Relaxed structures from a DFT study of As on N's site in BN (F-43m)

They can include metastable forms and reference structures, such as a clean host or a free molecule. Learned potentials proposed many of the starting structures, and made any amorphous part.

A periodic cell (AsB140N139), relaxed in r2SCAN:
280
Lattice="0 -10.829 -7.2194 10.829 7.2194 0 7.2194 0 10.829" pbc="T T T"
As 0.903 -9.927 -6.317
N 2.765 -8.065 -6.326
N 9.869 -4.568 -6.326
B 3.628 -9.021 -5.409
B 1.81 -7.201 -5.411
B 5.42 -7.216 -5.412
B 7.214 -5.417 -5.413
B 9.005 -3.612 -5.411
B 10.68 -1.654 -5.265
N 2.764 -9.936 -4.454
N 0.893 -8.064 -4.455
N 4.52 -8.119 -4.507
N 2.713 -6.309 -4.509
N 6.317 -6.317 -4.508
N 4.515 -4.509 -4.511
N 8.113 -4.514 -4.508
N 6.315 -2.706 -4.512
N 9.868 -2.696 -4.456
B 1.808 -9.019 -3.591
B 3.612 -7.217 -3.607
B 7.22 -7.22 -3.607
B 1.807 -5.41 -3.606
B 5.414 -5.414 -3.608
B 9.021 -5.415 -3.607
B 3.612 -3.609 -3.61
B 7.212 -3.609 -3.605
B 10.823 -3.612 -3.592
B 5.414 -1.805 -3.609
B 8.989 -1.802 -3.576
B 10.827 0.035 -3.575
N 2.71 -8.117 -2.699
N 6.32 -8.121 -2.704
N 4.513 -6.316 -2.706
N 8.121 -6.317 -2.706
N 2.711 -4.512 -2.707
N 6.314 -4.512 -2.706
N 9.921 -4.513 -2.701
N 4.513 -2.708 -2.707
N 8.101 -2.705 -2.688
N 11.729 -2.705 -2.704
N 6.314 -0.903 -2.705
N 9.916 -0.892 -2.692
N 8.117 0.904 -2.704
N 11.731 0.923 -2.687
B 3.613 -9.022 -1.8
B 5.415 -7.218 -1.805
B 3.611 -5.415 -1.804
B 7.218 -5.413 -1.806
B 10.827 -5.417 -1.801
B 1.806 -3.615 -1.808
B 5.413 -3.611 -1.803
B 9.018 -3.606 -1.801
B 12.634 -3.611 -1.804
B 3.612 -1.808 -1.805
B 7.21 -1.804 -1.794
B 10.824 -1.799 -1.801
B 5.418 -0.002 -1.807
B 9.018 0.005 -1.796
B 12.634 0.007 -1.797
B 7.216 1.804 -1.804
B 10.826 1.814 -1.794
N 0.894 -0.96 -0.958
N 4.512 -8.118 -0.902
N 8.123 -8.121 -0.904
N 2.708 -6.314 -0.899
N 6.317 -6.316 -0.905
N 9.927 -6.314 -0.905
N 4.513 -4.515 -0.902
N 8.12 -4.507 -0.906
N 11.73 -4.511 -0.903
N 2.711 -2.716 -0.904
N 6.314 -2.709 -0.897
N 9.924 -2.704 -0.902
N 13.531 -2.705 -0.907
N 4.519 -0.908 -0.903
N 8.117 -0.9 -0.896
N 11.729 -0.898 -0.9
N 6.316 0.901 -0.901
N 9.922 0.907 -0.896
N 8.116 2.703 -0.902
N 11.731 2.711 -0.896
N 9.917 4.498 -0.909
B 5.412 -9.023 -0.005
B 3.61 -7.217 0.001
B 7.22 -7.215 -0.007
B 5.416 -5.416 -0.001
B 9.025 -5.404 -0.01
B 12.633 -5.414 -0.003
B 3.615 -3.617 0.001
B 7.22 -3.609 0.001
B 10.829 -3.606 -0.002
B 14.43 -3.61 -0.01
B 1.809 -1.824 -0.002
B 5.419 -1.811 0.004
B 9.022 -1.803 0.002
B 12.631 -1.801 -0.002
B 3.627 -0.006 -0.002
B 7.217 -0.001 0.004
B 10.826 0.003 0.002
B 5.415 1.805 -0.001
B 9.02 1.805 0.004
B 12.633 1.806 0.003
B 7.209 3.601 0
B 10.824 3.608 0.001
B 8.989 5.381 -0.001
N 6.315 -8.118 0.894
N 4.512 -6.316 0.902
N 8.125 -6.298 0.882
N 11.733 -6.314 0.898
N 2.708 -4.514 0.904
N 6.322 -4.516 0.901
N 9.929 -4.506 0.897
N 13.532 -4.511 0.897
N 4.531 -2.728 0.906
N 8.122 -2.707 0.903
N 11.731 -2.704 0.9
N 15.322 -2.707 0.881
N 2.763 -0.96 0.914
N 6.318 -0.905 0.906
N 9.925 -0.901 0.904
N 13.533 -0.899 0.9
N 4.515 0.9 0.905
N 8.119 0.902 0.906
N 11.729 0.905 0.904
N 6.312 2.702 0.905
N 9.922 2.706 0.906
N 8.101 4.493 0.903
N 11.73 4.508 0.905
B 7.217 -9.021 1.786
B 5.414 -7.217 1.802
B 9.027 -7.186 1.77
B 3.61 -5.415 1.805
B 7.223 -5.41 1.799
B 10.835 -5.406 1.799
B 5.425 -3.62 1.806
B 9.027 -3.608 1.803
B 12.634 -3.606 1.8
B 16.211 -3.611 1.77
B 3.643 -1.84 1.808
B 7.221 -1.807 1.807
B 10.829 -1.804 1.804
B 14.432 -1.802 1.798
B 5.418 -0.005 1.811
B 9.023 0 1.806
B 12.631 0.002 1.804
B 7.217 1.802 1.808
B 10.826 1.804 1.807
B 9.017 3.603 1.808
B 12.636 3.605 1.81
B 10.823 5.397 1.81
B 1.954 -0.149 1.956
N 6.261 -9.935 2.65
N 8.133 -8.066 2.65
N 6.316 -6.311 2.702
N 9.937 -6.302 2.697
N 4.515 -4.515 2.707
N 8.126 -4.511 2.705
N 11.736 -4.506 2.703
N 15.327 -4.519 2.698
N 6.323 -2.712 2.71
N 9.928 -2.706 2.706
N 13.535 -2.704 2.703
N 4.527 -0.913 2.718
N 8.123 -0.904 2.709
N 11.73 -0.901 2.706
N 15.333 -0.897 2.701
N 6.319 0.9 2.712
N 9.925 0.901 2.709
N 13.532 0.904 2.705
N 8.119 2.704 2.711
N 11.729 2.705 2.709
N 9.921 4.504 2.713
N 13.543 4.497 2.716
N 11.739 6.261 2.764
B 9.175 -8.875 3.461
B 7.217 -7.202 3.604
B 10.864 -7.185 3.608
B 5.412 -5.411 3.608
B 9.031 -5.411 3.605
B 12.644 -5.404 3.607
B 7.223 -3.612 3.609
B 10.832 -3.608 3.607
B 14.437 -3.609 3.605
B 5.423 -1.811 3.615
B 9.026 -1.806 3.61
B 12.634 -1.803 3.607
B 16.226 -1.799 3.604
B 3.644 -0.002 3.645
B 7.222 -0.003 3.613
B 10.829 0 3.61
B 14.432 0.006 3.607
B 5.422 1.804 3.617
B 9.023 1.802 3.612
B 12.632 1.805 3.61
B 10.826 3.603 3.616
B 14.441 3.603 3.613
B 12.634 5.381 3.644
N 8.124 -6.314 4.51
N 11.752 -6.296 4.512
N 6.318 -4.513 4.511
N 9.931 -4.51 4.51
N 13.54 -4.506 4.512
N 4.515 -2.712 4.514
N 8.126 -2.71 4.512
N 11.733 -2.706 4.51
N 15.337 -2.704 4.511
N 6.323 -0.907 4.517
N 9.928 -0.904 4.511
N 13.534 -0.901 4.51
N 17.09 -0.846 4.52
N 4.533 0.902 4.533
N 8.123 0.9 4.514
N 11.731 0.902 4.512
N 15.323 0.921 4.51
N 9.924 2.703 4.514
N 13.532 2.707 4.514
N 11.729 4.494 4.531
N 13.543 6.308 4.526
B 7.218 -5.414 5.414
B 10.836 -5.407 5.414
B 5.415 -3.613 5.414
B 9.028 -3.612 5.412
B 12.635 -3.607 5.414
B 7.223 -1.81 5.415
B 10.831 -1.806 5.412
B 14.434 -1.8 5.416
B 5.425 -0.003 5.424
B 9.026 -0.003 5.414
B 12.634 0 5.412
B 16.21 0.034 5.414
B 7.222 1.804 5.416
B 10.829 1.802 5.415
B 14.431 1.812 5.413
B 9.024 3.61 5.415
B 12.632 3.602 5.422
B 14.442 5.409 5.42
N 8.124 -4.517 6.312
N 6.318 -2.713 6.313
N 9.93 -2.71 6.314
N 8.125 -0.907 6.316
N 11.733 -0.905 6.313
N 15.326 -0.893 6.324
N 6.323 0.902 6.321
N 9.928 0.9 6.315
N 13.536 0.904 6.313
N 17.137 0.916 6.324
N 11.733 2.703 6.317
N 15.338 2.71 6.317
N 13.536 4.509 6.32
N 15.342 6.313 6.317
B 7.219 -3.62 7.211
B 9.027 -1.812 7.213
B 7.22 -0.005 7.218
B 10.835 -0.003 7.213
B 14.432 0.004 7.222
B 9.029 1.807 7.215
B 12.641 1.803 7.212
B 16.238 1.81 7.222
B 10.833 3.612 7.213
B 14.439 3.609 7.219
B 16.242 5.408 7.213
N 8.122 -2.728 8.103
N 6.31 -0.912 8.108
N 9.932 -0.909 8.114
N 8.124 0.901 8.118
N 11.75 0.9 8.104
N 9.936 2.714 8.107
N 13.539 2.707 8.119
N 17.142 2.707 8.123
N 15.339 4.51 8.12
B 7.219 -1.84 8.991
B 9.03 -0.006 9.007
B 10.863 1.804 8.991
B 12.639 3.612 9.019
B 16.238 3.603 9.022
B 14.433 5.413 9.018
N 9.983 0.91 9.871
N 11.745 2.714 9.918
N 13.536 4.513 9.923
B 17.899 7.07 10.68

A periodic cell (AsB140N139, charge +2), relaxed in r2SCAN:
280
Lattice="0 -10.829 -7.2194 10.829 7.2194 0 7.2194 0 10.829" pbc="T T T"
As 0.858 -9.974 -6.268
N 2.698 -8.132 -6.305
N 9.892 -4.546 -6.323
B 3.648 -9.044 -5.391
B 1.788 -7.182 -5.392
B 5.423 -7.223 -5.413
B 7.214 -5.417 -5.418
B 8.999 -3.607 -5.418
B 10.686 -1.583 -5.27
N 0.89 -8.051 -4.45
N 4.517 -8.122 -4.512
N 2.71 -6.313 -4.513
N 6.316 -6.317 -4.515
N 4.513 -4.512 -4.514
N 8.118 -4.51 -4.515
N 6.314 -2.705 -4.512
N 9.897 -2.697 -4.485
N 2.777 -9.94 -4.45
B 1.812 -9.016 -3.576
B 3.613 -7.218 -3.605
B 7.223 -7.22 -3.612
B 1.804 -5.406 -3.602
B 5.414 -5.415 -3.611
B 9.024 -5.413 -3.612
B 3.611 -3.61 -3.611
B 7.212 -3.607 -3.608
B 10.831 -3.606 -3.585
B 5.411 -1.804 -3.608
B 8.99 -1.781 -3.577
B 10.819 0.05 -3.561
N 2.711 -8.117 -2.7
N 6.322 -8.12 -2.708
N 4.514 -6.319 -2.71
N 8.124 -6.314 -2.711
N 2.712 -4.514 -2.708
N 6.317 -4.513 -2.709
N 9.928 -4.508 -2.708
N 4.512 -2.708 -2.706
N 8.112 -2.703 -2.7
N 11.732 -2.702 -2.706
N 6.311 -0.901 -2.702
N 9.917 -0.889 -2.693
N 8.114 0.907 -2.701
N 11.73 0.925 -2.685
B 3.616 -9.024 -1.797
B 5.417 -7.22 -1.807
B 3.612 -5.418 -1.804
B 7.221 -5.413 -1.808
B 10.832 -5.412 -1.804
B 1.806 -3.619 -1.81
B 5.415 -3.612 -1.804
B 9.022 -3.605 -1.8
B 12.638 -3.61 -1.801
B 3.612 -1.811 -1.805
B 7.213 -1.801 -1.795
B 10.824 -1.796 -1.795
B 5.419 -0.003 -1.799
B 9.015 0.009 -1.792
B 12.634 0.009 -1.793
B 7.217 1.805 -1.802
B 10.825 1.817 -1.792
N 0.891 -0.966 -0.972
N 4.514 -8.119 -0.902
N 8.126 -8.121 -0.905
N 2.709 -6.315 -0.899
N 6.322 -6.318 -0.905
N 9.929 -6.313 -0.906
N 4.517 -4.518 -0.904
N 8.124 -4.51 -0.904
N 11.731 -4.509 -0.906
N 2.713 -2.717 -0.905
N 6.319 -2.71 -0.9
N 9.926 -2.703 -0.903
N 13.532 -2.706 -0.908
N 4.516 -0.905 -0.9
N 8.117 -0.9 -0.896
N 11.73 -0.898 -0.902
N 6.314 0.902 -0.898
N 9.922 0.908 -0.896
N 8.115 2.705 -0.902
N 11.732 2.712 -0.898
N 9.917 4.5 -0.912
B 5.409 -9.026 -0.01
B 3.61 -7.218 0.002
B 7.219 -7.221 -0.011
B 5.419 -5.419 -0.001
B 9.031 -5.404 -0.01
B 12.637 -5.409 -0.007
B 3.619 -3.623 0.001
B 7.224 -3.611 0.002
B 10.831 -3.602 -0.003
B 14.429 -3.61 -0.013
B 1.813 -1.839 -0.006
B 5.427 -1.815 0.006
B 9.024 -1.802 0.004
B 12.631 -1.801 -0.001
B 3.647 -0.025 0.021
B 7.222 -0.002 0.007
B 10.826 0.004 0.004
B 5.428 1.799 0.005
B 9.021 1.805 0.003
B 12.634 1.805 0.004
B 7.214 3.602 -0.005
B 10.825 3.603 -0.002
B 8.992 5.383 -0.021
N 6.318 -8.121 0.898
N 4.516 -6.318 0.903
N 8.125 -6.315 0.898
N 11.732 -6.313 0.898
N 2.711 -4.514 0.904
N 6.327 -4.521 0.903
N 9.93 -4.508 0.899
N 13.531 -4.512 0.896
N 4.537 -2.733 0.905
N 8.125 -2.708 0.904
N 11.731 -2.704 0.9
N 15.32 -2.708 0.88
N 2.777 -0.967 0.916
N 6.321 -0.906 0.907
N 9.926 -0.901 0.904
N 13.533 -0.9 0.9
N 4.52 0.896 0.908
N 8.121 0.903 0.905
N 11.73 0.904 0.903
N 6.314 2.704 0.902
N 9.924 2.709 0.903
N 8.11 4.503 0.9
N 11.735 4.51 0.901
B 7.199 -9.041 1.767
B 5.411 -7.218 1.803
B 9.056 -7.169 1.755
B 3.611 -5.417 1.807
B 7.222 -5.409 1.806
B 10.842 -5.393 1.789
B 5.431 -3.623 1.808
B 9.027 -3.605 1.805
B 12.635 -3.603 1.798
B 16.198 -3.618 1.755
B 3.661 -1.855 1.815
B 7.226 -1.809 1.809
B 10.829 -1.801 1.804
B 14.427 -1.802 1.796
B 5.433 -0.013 1.818
B 9.025 0 1.807
B 12.63 0.002 1.804
B 7.224 1.801 1.808
B 10.829 1.804 1.805
B 9.022 3.604 1.803
B 12.64 3.6 1.809
B 10.831 5.39 1.803
B 2.023 -0.145 1.952
N 6.255 -9.938 2.637
N 8.114 -8.127 2.713
N 6.319 -6.315 2.707
N 9.934 -6.312 2.702
N 4.517 -4.517 2.709
N 8.127 -4.514 2.708
N 11.733 -4.509 2.703
N 15.327 -4.519 2.695
N 6.327 -2.715 2.711
N 9.928 -2.707 2.707
N 13.534 -2.706 2.704
N 4.535 -0.916 2.72
N 8.124 -0.904 2.709
N 11.73 -0.901 2.707
N 15.333 -0.899 2.703
N 6.322 0.9 2.711
N 9.927 0.904 2.707
N 13.532 0.904 2.707
N 8.122 2.707 2.707
N 11.731 2.708 2.707
N 9.926 4.511 2.706
N 13.549 4.498 2.714
N 11.739 6.285 2.739
B 9.259 -8.787 3.381
B 7.198 -7.182 3.627
B 10.886 -7.162 3.571
B 5.408 -5.407 3.613
B 9.023 -5.399 3.612
B 12.643 -5.402 3.599
B 7.223 -3.61 3.613
B 10.83 -3.604 3.608
B 14.43 -3.61 3.601
B 5.43 -1.816 3.619
B 9.026 -1.804 3.61
B 12.63 -1.802 3.608
B 16.21 -1.797 3.602
B 7.226 -0.004 3.613
B 10.828 0.001 3.609
B 14.426 0.008 3.609
B 5.428 1.802 3.618
B 9.026 1.803 3.608
B 12.631 1.805 3.611
B 10.831 3.604 3.611
B 14.446 3.6 3.617
B 12.654 5.382 3.64
B 3.66 -0.011 3.656
N 8.12 -6.311 4.515
N 11.734 -6.315 4.51
N 6.316 -4.513 4.513
N 9.928 -4.512 4.51
N 13.535 -4.511 4.509
N 4.516 -2.713 4.515
N 8.126 -2.711 4.512
N 11.731 -2.707 4.511
N 15.336 -2.704 4.509
N 6.325 -0.907 4.517
N 9.928 -0.903 4.512
N 13.532 -0.9 4.513
N 17.084 -0.833 4.524
N 4.536 0.901 4.533
N 8.124 0.902 4.513
N 11.729 0.903 4.512
N 15.318 0.923 4.515
N 9.927 2.708 4.511
N 13.531 2.71 4.515
N 11.732 4.505 4.519
N 13.547 6.309 4.523
B 7.209 -5.401 5.423
B 10.828 -5.405 5.416
B 5.413 -3.611 5.416
B 9.024 -3.608 5.413
B 12.631 -3.606 5.413
B 7.222 -1.811 5.413
B 10.829 -1.804 5.412
B 14.427 -1.797 5.417
B 5.426 -0.005 5.423
B 9.025 -0.003 5.41
B 12.629 0.003 5.415
B 16.194 0.049 5.425
B 7.223 1.803 5.412
B 10.829 1.804 5.41
B 14.425 1.817 5.418
B 9.027 3.611 5.408
B 12.636 3.607 5.418
B 14.445 5.407 5.421
N 8.122 -4.516 6.314
N 6.316 -2.714 6.313
N 9.929 -2.71 6.314
N 8.124 -0.907 6.315
N 11.73 -0.901 6.318
N 15.325 -0.89 6.325
N 6.322 0.901 6.318
N 9.927 0.903 6.316
N 13.528 0.906 6.321
N 17.133 0.922 6.329
N 11.731 2.708 6.318
N 15.334 2.711 6.32
N 13.535 4.511 6.318
N 15.341 6.312 6.315
B 7.216 -3.62 7.21
B 9.023 -1.815 7.208
B 7.214 -0.011 7.205
B 10.827 -0.004 7.211
B 14.426 0.008 7.229
B 9.023 1.801 7.203
B 12.638 1.811 7.214
B 16.232 1.816 7.227
B 10.84 3.622 7.202
B 14.438 3.612 7.217
B 16.238 5.405 7.208
N 8.121 -2.73 8.1
N 6.307 -0.915 8.102
N 9.928 -0.905 8.118
N 8.12 0.898 8.114
N 11.73 0.901 8.123
N 9.931 2.712 8.117
N 13.533 2.708 8.122
N 17.14 2.709 8.124
N 15.335 4.509 8.118
B 7.211 -1.852 8.976
B 9.008 -0.024 8.987
B 10.876 1.836 8.977
B 12.649 3.621 9.009
B 16.235 3.602 9.019
B 14.432 5.412 9.012
N 9.917 0.89 9.938
N 11.734 2.711 9.924
N 13.532 4.512 9.922
B 17.906 7.077 10.607

A periodic cell (AsB140N139, charge +1, atomic moments summing to 0.8 μB), relaxed in r2SCAN:
280
Lattice="0 -10.829 -7.2194 10.829 7.2194 0 7.2194 0 10.829" pbc="T T T"
As 0.919 -9.911 -6.297
N 2.755 -8.075 -6.326
N 9.896 -4.541 -6.319
B 3.632 -9.023 -5.416
B 1.807 -7.197 -5.417
B 5.419 -7.216 -5.418
B 7.212 -5.415 -5.415
B 8.993 -3.603 -5.403
B 10.641 -1.658 -5.27
N 2.752 -9.937 -4.47
N 0.893 -8.078 -4.471
N 4.518 -8.12 -4.512
N 2.71 -6.312 -4.513
N 6.316 -6.316 -4.514
N 4.513 -4.51 -4.514
N 8.114 -4.513 -4.511
N 6.313 -2.705 -4.512
N 9.862 -2.695 -4.457
B 1.805 -9.023 -3.589
B 3.611 -7.218 -3.611
B 7.22 -7.219 -3.612
B 1.805 -5.41 -3.609
B 5.413 -5.414 -3.612
B 9.02 -5.416 -3.608
B 3.611 -3.61 -3.612
B 7.208 -3.608 -3.604
B 10.822 -3.614 -3.585
B 8.981 -1.799 -3.571
B 10.817 0.033 -3.579
N 2.708 -8.12 -2.705
N 6.319 -8.121 -2.709
N 4.511 -6.318 -2.71
N 8.121 -6.316 -2.711
N 2.708 -4.513 -2.709
N 6.312 -4.513 -2.709
N 9.921 -4.513 -2.704
N 4.511 -2.708 -2.708
N 8.099 -2.704 -2.69
N 11.729 -2.707 -2.706
N 6.313 -0.902 -2.706
N 9.915 -0.893 -2.695
N 8.116 0.906 -2.705
N 11.729 0.917 -2.694
B 3.613 -9.025 -1.802
B 5.415 -7.219 -1.809
B 3.61 -5.417 -1.807
B 7.218 -5.412 -1.809
B 10.828 -5.418 -1.802
B 1.807 -3.617 -1.807
B 5.413 -3.611 -1.805
B 9.016 -3.606 -1.801
B 12.635 -3.614 -1.802
B 3.614 -1.809 -1.808
B 7.208 -1.804 -1.796
B 10.822 -1.799 -1.8
B 5.42 -0.001 -1.811
B 9.016 0.006 -1.797
B 12.633 0.004 -1.8
B 7.216 1.804 -1.808
B 10.825 1.811 -1.798
N 4.513 -8.121 -0.905
N 8.124 -8.119 -0.908
N 2.708 -6.317 -0.902
N 6.317 -6.316 -0.909
N 9.927 -6.313 -0.909
N 4.513 -4.517 -0.905
N 8.12 -4.507 -0.909
N 11.731 -4.511 -0.906
N 2.71 -2.716 -0.905
N 6.313 -2.709 -0.9
N 9.924 -2.704 -0.904
N 13.535 -2.707 -0.907
N 0.902 -0.931 -0.931
N 4.518 -0.908 -0.906
N 8.116 -0.9 -0.899
N 11.729 -0.9 -0.903
N 6.315 0.902 -0.904
N 9.922 0.907 -0.899
N 8.117 2.706 -0.904
N 11.73 2.709 -0.9
N 9.92 4.504 -0.907
B 5.414 -9.022 -0.009
B 3.61 -7.219 -0.002
B 7.222 -7.212 -0.013
B 5.417 -5.417 -0.003
B 9.025 -5.403 -0.013
B 12.633 -5.415 -0.006
B 3.618 -3.621 0
B 7.22 -3.609 -0.002
B 10.829 -3.606 -0.004
B 14.431 -3.613 -0.011
B 1.82 -1.837 0.006
B 5.421 -1.813 0.002
B 9.022 -1.803 0
B 12.632 -1.803 -0.003
B 3.637 -0.008 -0.006
B 7.218 0 0.001
B 10.826 0.002 0.001
B 5.419 1.806 -0.006
B 9.02 1.804 0.001
B 12.634 1.803 0.001
B 7.209 3.601 -0.006
B 10.827 3.601 0.001
B 8.982 5.375 -0.016
N 6.316 -8.119 0.893
N 4.513 -6.318 0.899
N 8.126 -6.297 0.878
N 11.735 -6.313 0.895
N 2.709 -4.516 0.902
N 6.322 -4.516 0.898
N 9.929 -4.506 0.894
N 13.535 -4.511 0.896
N 4.533 -2.731 0.903
N 8.122 -2.707 0.9
N 11.732 -2.705 0.898
N 15.331 -2.707 0.889
N 2.767 -0.968 0.912
N 6.317 -0.905 0.903
N 9.925 -0.901 0.901
N 13.534 -0.901 0.899
N 4.516 0.9 0.9
N 8.119 0.903 0.903
N 11.73 0.903 0.901
N 6.314 2.706 0.9
N 9.924 2.707 0.902
N 8.109 4.502 0.9
N 11.733 4.505 0.905
B 7.227 -9.009 1.772
B 5.413 -7.215 1.8
B 9.031 -7.178 1.759
B 3.612 -5.417 1.804
B 7.224 -5.408 1.795
B 10.835 -5.404 1.794
B 5.427 -3.622 1.804
B 9.027 -3.607 1.8
B 12.633 -3.606 1.799
B 16.205 -3.622 1.763
B 3.652 -1.85 1.81
B 7.222 -1.808 1.805
B 10.828 -1.803 1.802
B 14.431 -1.801 1.799
B 5.422 -0.007 1.808
B 9.023 -0.001 1.804
B 12.631 0.001 1.802
B 7.219 1.803 1.804
B 10.828 1.802 1.805
B 9.02 3.602 1.806
B 12.64 3.598 1.811
B 10.834 5.385 1.817
B 1.952 -0.187 1.95
N 8.134 -8.062 2.639
N 6.289 -9.927 2.677
N 6.316 -6.311 2.7
N 9.937 -6.302 2.694
N 4.516 -4.516 2.705
N 8.126 -4.512 2.703
N 11.736 -4.506 2.701
N 15.333 -4.516 2.699
N 6.324 -2.713 2.707
N 9.928 -2.707 2.704
N 13.536 -2.705 2.703
N 4.528 -0.915 2.715
N 8.123 -0.904 2.706
N 11.731 -0.902 2.704
N 15.334 -0.899 2.702
N 6.319 0.901 2.707
N 9.926 0.902 2.706
N 13.533 0.903 2.704
N 8.12 2.706 2.706
N 11.73 2.704 2.707
N 9.922 4.506 2.708
N 13.546 4.494 2.715
N 11.741 6.254 2.763
B 9.173 -8.877 3.417
B 7.215 -7.192 3.601
B 10.863 -7.185 3.595
B 5.411 -5.409 3.607
B 9.03 -5.407 3.601
B 12.641 -5.405 3.603
B 7.224 -3.612 3.607
B 10.831 -3.607 3.605
B 14.43 -3.606 3.606
B 5.426 -1.814 3.614
B 9.026 -1.806 3.607
B 12.631 -1.802 3.606
B 16.213 -1.789 3.613
B 3.644 -0.012 3.641
B 7.223 -0.003 3.609
B 10.828 0 3.607
B 14.429 0.008 3.607
B 5.422 1.804 3.612
B 9.024 1.803 3.608
B 12.632 1.804 3.61
B 10.829 3.6 3.615
B 14.444 3.6 3.613
B 12.638 5.373 3.648
N 8.122 -6.313 4.507
N 11.747 -6.301 4.508
N 6.318 -4.514 4.51
N 9.93 -4.511 4.508
N 13.539 -4.507 4.509
N 4.516 -2.713 4.513
N 8.125 -2.71 4.51
N 11.732 -2.706 4.509
N 15.334 -2.703 4.512
N 6.323 -0.906 4.514
N 9.927 -0.903 4.509
N 13.533 -0.9 4.509
N 17.082 -0.843 4.519
N 4.528 0.9 4.525
N 8.123 0.901 4.51
N 11.731 0.902 4.509
N 15.321 0.922 4.51
N 9.925 2.705 4.51
N 13.533 2.707 4.513
N 11.731 4.493 4.529
N 13.544 6.306 4.523
B 7.216 -5.41 5.413
B 10.834 -5.407 5.411
B 5.414 -3.613 5.412
B 9.026 -3.61 5.41
B 12.632 -3.607 5.412
B 7.223 -1.809 5.411
B 10.83 -1.805 5.41
B 14.427 -1.797 5.419
B 5.424 -0.004 5.419
B 9.027 -0.001 5.41
B 12.632 0.002 5.411
B 16.2 0.042 5.417
B 7.223 1.805 5.411
B 10.831 1.804 5.411
B 14.429 1.813 5.412
B 9.025 3.612 5.409
B 12.633 3.601 5.42
B 14.443 5.406 5.418
N 8.122 -4.514 6.313
N 6.318 -2.712 6.313
N 9.928 -2.709 6.313
N 8.124 -0.904 6.315
N 11.732 -0.904 6.312
N 15.323 -0.892 6.324
N 6.322 0.902 6.317
N 9.929 0.902 6.312
N 13.535 0.906 6.312
N 17.135 0.916 6.322
N 11.734 2.705 6.314
N 15.338 2.71 6.316
N 13.537 4.509 6.317
N 15.343 6.313 6.316
B 7.216 -3.619 7.21
B 9.028 -1.809 7.21
B 12.631 -1.804 7.219
B 7.223 -0.001 7.209
B 10.837 0 7.208
B 14.428 0.006 7.222
B 9.033 1.811 7.205
B 12.641 1.804 7.208
B 16.235 1.811 7.221
B 10.835 3.615 7.207
B 14.437 3.608 7.215
B 16.239 5.406 7.208
N 8.123 -2.719 8.11
N 6.313 -0.909 8.112
N 9.93 -0.906 8.114
N 8.127 0.905 8.113
N 11.751 0.903 8.101
N 9.937 2.717 8.101
N 13.539 2.708 8.117
N 17.142 2.708 8.122
N 15.339 4.51 8.118
B 7.207 -1.844 8.985
B 9.04 0.005 8.992
B 10.87 1.809 8.98
B 12.64 3.614 9.013
B 16.234 3.6 9.017
B 14.429 5.409 9.013
N 9.987 0.912 9.861
N 11.745 2.716 9.914
N 13.537 4.514 9.921
B 17.863 7.036 10.645

A periodic cell (AsB64N63, charge +3, net moment 1 μB), relaxed in HSE06:
128
Lattice="-7.2194 0 7.2194 0 7.2194 7.2194 -7.2194 7.2194 0" pbc="T T T"
B -1.844 3.649 1.815
B -3.57 5.373 1.815
B -0.191 2.02 1.956
B -5.205 7.02 1.957
N -2.717 2.713 2.715
N -4.505 4.5 2.715
N -6.304 6.275 2.746
N -8.158 8.132 2.744
B -1.834 1.827 3.641
B -3.606 3.612 3.607
B -0.017 3.644 3.644
B -9.023 5.414 3.611
B -5.393 5.382 3.642
B -1.807 5.412 3.608
B -7.217 7.219 3.644
B -3.577 7.199 3.643
B -5.415 9.024 3.644
N -4.51 2.708 4.51
N -6.317 4.505 4.517
N -2.708 4.511 4.516
N -8.121 6.317 4.514
N -4.505 6.308 4.523
N -9.932 8.12 4.518
N -6.317 8.121 4.518
N -8.129 9.933 4.522
B -3.569 1.831 5.371
B -1.803 3.611 5.407
B -5.39 3.65 5.372
B -7.219 5.419 5.423
B -3.607 5.415 5.407
B -0.018 5.374 5.373
B -9.018 7.218 5.423
B -5.412 7.217 5.427
B -1.843 7.197 5.373
B -7.221 9.025 5.428
B -3.615 9.023 5.421
B -5.415 10.822 5.421
N -6.323 2.713 6.307
N -8.122 4.516 6.314
N -4.51 4.513 6.316
N -9.923 6.316 6.314
N -6.316 6.316 6.319
N -2.709 6.313 6.315
N -11.73 8.112 6.311
N -8.122 8.122 6.319
N -4.512 8.12 6.318
N -9.926 9.927 6.316
N -6.318 9.925 6.318
N -8.125 11.727 6.315
B -5.189 2.033 6.958
B -0.191 7.023 6.966
B -7.239 3.65 7.233
B -3.568 3.651 7.173
B -9.021 5.417 7.224
B -5.42 5.428 7.225
B -1.837 5.38 7.177
B -10.79 7.198 7.234
B -7.217 7.22 7.225
B -3.622 7.223 7.223
B -9.011 9.018 7.225
B -5.416 9.021 7.224
B -1.843 9.04 7.227
B -7.215 10.815 7.223
B -3.613 10.824 7.222
B -5.399 12.593 7.226
N -8.183 2.771 8.13
N -9.927 4.511 8.121
N -6.321 4.518 8.124
N -11.669 6.252 8.13
N -8.121 6.317 8.123
N -4.513 6.317 8.12
N -9.921 8.116 8.124
N -6.317 8.121 8.122
N -2.711 8.125 8.122
N -11.759 9.899 8.138
N -8.121 9.924 8.121
N -4.512 9.925 8.122
N -9.928 11.729 8.126
N -6.313 11.724 8.122
N -8.107 13.549 8.131
As -13.555 8.102 8.188
B -5.438 3.645 9.042
B -7.226 5.427 9.031
B -3.619 5.424 9.027
B -9.012 7.211 9.031
B -5.419 7.223 9.023
B -1.837 7.238 9.035
B -10.794 8.999 9.041
B -7.215 9.019 9.023
B -3.621 9.029 9.029
B -9.014 10.818 9.027
B -5.408 10.815 9.029
B -7.2 12.598 9.036
N -8.129 4.522 9.934
N -9.917 6.308 9.935
N -6.318 6.318 9.925
N -8.12 8.119 9.925
N -4.513 8.122 9.925
N -9.926 9.924 9.922
N -6.315 9.924 9.926
N -11.732 11.732 9.923
N -8.12 11.729 9.923
N -9.927 13.538 9.923
N -11.686 8.108 9.97
N -13.55 9.975 9.972
B -5.418 5.419 10.825
B -7.221 7.217 10.815
B -3.616 7.22 10.824
B -9.019 9.02 10.825
B -5.415 9.022 10.814
B -10.829 10.828 10.831
B -7.217 10.821 10.825
N -8.125 6.312 11.727
N -9.923 8.121 11.735
N -6.318 8.12 11.723
N -11.731 9.926 11.733
N -8.121 9.926 11.726
N -13.536 11.734 11.734
N -9.926 11.731 11.727
N -11.731 13.536 11.727
B -5.419 7.212 12.592
B -7.224 9.02 12.592
B -9.027 10.831 12.633
B -10.826 12.63 12.633
N -8.145 8.124 13.506
N -9.93 9.927 13.533
N -11.73 11.726 13.533
N -13.534 13.508 13.504
